Tetragonal LiAgGa2Te4 from first principles

LiAgGa2Te4 was derived from LiAgAl2S4 (I-42m) by replacing Al by Ga, then replacing S by Te.

The geometry is from r2SCAN (our DFT code, 500 eV cutoff) under symmetry constraints. Single-point runs followed with the hybrid HSE06 (VASP). Values from PBEsol (our DFT code) follow a separate relaxation.

Computing times, on virtual CPUs of a shared Intel Xeon server
Method | k-points | One run
r2SCAN (our DFT code) | 5×5×5 | 4.2 min on 1 CPU
PBEsol (our DFT code) | 5×5×5 | 89 s on 1 CPU
r2SCAN+D3(BJ) (our DFT code) | 5×5×5 | 86 s on 1 CPU
HSE06 (VASP) | 3×3×3 | not given
DD-PBE0+SOC (our DFT code) | 3×3×3 | 7.4 min on 4 CPUs
One run is the wall time to compute the 8-atom cell from scratch, at fixed geometry with those k-points, plus any analysis of its bands, orbitals and charges, which differs between methods. One run of DD-PBE0+SOC (our DFT code) leaves out the run for its permittivity.

Spin-orbit coupling is left out of the properties listed below, though the crystal holds Te.

data_LiAgGa2Te4
_symmetry_space_group_name_H-M 'I-42m'
_symmetry_Int_Tables_number 121
_cell_length_a 6.063
_cell_length_b 6.063
_cell_length_c 13.101
_cell_angle_alpha 90
_cell_angle_beta 90
_cell_angle_gamma 90
loop_
_atom_site_label
_atom_site_fract_x
_atom_site_fract_y
_atom_site_fract_z
Li1 0 0 0
Ga1 0 0.5 0.25
Te1 0.2451 0.2451 0.1306
Ag1 0 0 0.5

Li has 4 Te at 2.71 Å; Ga has 4 Te at 2.65 Å; Ag has 4 Te at 2.78 Å.

Property | Method and value
Band gap (eV) | r2SCAN gives 0.67, HSE06 gives 1.09, PBEsol gives 0.31
Formation energy (eV/atom) | r2SCAN gives −0.517, PBEsol gives −0.379
Volume per atom (Å³) | r2SCAN gives 30.10, PBEsol gives 29.29
Bulk modulus (GPa) | PBEsol gives 39
Harmonic-mean hole mass (m_e) | r2SCAN gives 0.29, PBEsol gives 0.18
Shear modulus (GPa) | PBEsol gives 15

In r2SCAN the gap is direct; the valence edge is mainly Te p; the conduction edge is mainly Ga s and Te p.

At 0 K, r2SCAN finds no imaginary vibration at the zone centre.